Ni2CoInSb (P3m1)

This crystal was modelled from Ni2CuInSb (P3m1; itself made from Ni3InSb by substitution) by replacing Cu by Co.

Method
The geometry is from PBEsol (VASP, 500 eV cutoff) under symmetry constraints. Values from the machine-learned potential MACE-MPA-0 follow a separate relaxation.

Computing times, on virtual CPUs of a shared server
Method | k-points | One run
PBEsol (VASP) | 10×10×7 | 79 s on 1 CPU
MACE-MPA-0 | n/a | under 1 s on 1 CPU
One run is the wall time to compute the 5-atom cell from scratch, at fixed geometry with those k-points, plus any analysis of its bands, orbitals and charges, which differs between methods.

The density of states is a broadened average over interpolated bands, and can be 20% or more from the value at the Fermi level itself. The properties listed below are for a state with no moment on Co or Ni.

Structure
The crystal is trigonal (P3m1). Its primitive cell in fractional coordinates:
a, b, c = 4.103, 4.103, 5.171 Å; α, β, γ = 90°, 90°, 120°
Ni 0.3333 0.6667 0.7526
Ni 0 0 0.5124
Co 0.3333 0.6667 0.2637
In 0 0 0.0034
Sb 0.6667 0.3333 0.468

Properties
Method | Formation energy (eV/atom) | Volume per atom (Å³) | Bulk modulus (GPa) | Density of states at E_F (states/eV per atom)
PBEsol | −0.060 | 15.08 | n/a | 0.76
MACE-MPA-0 | −0.034 | 15.72 | 118 | n/a

It has no band gap in PBEsol, and the states at the Fermi level are mainly Co d and Ni d.

Stability
At 0 K, MACE-MPA-0 finds no imaginary vibration in a supercell of 40 atoms.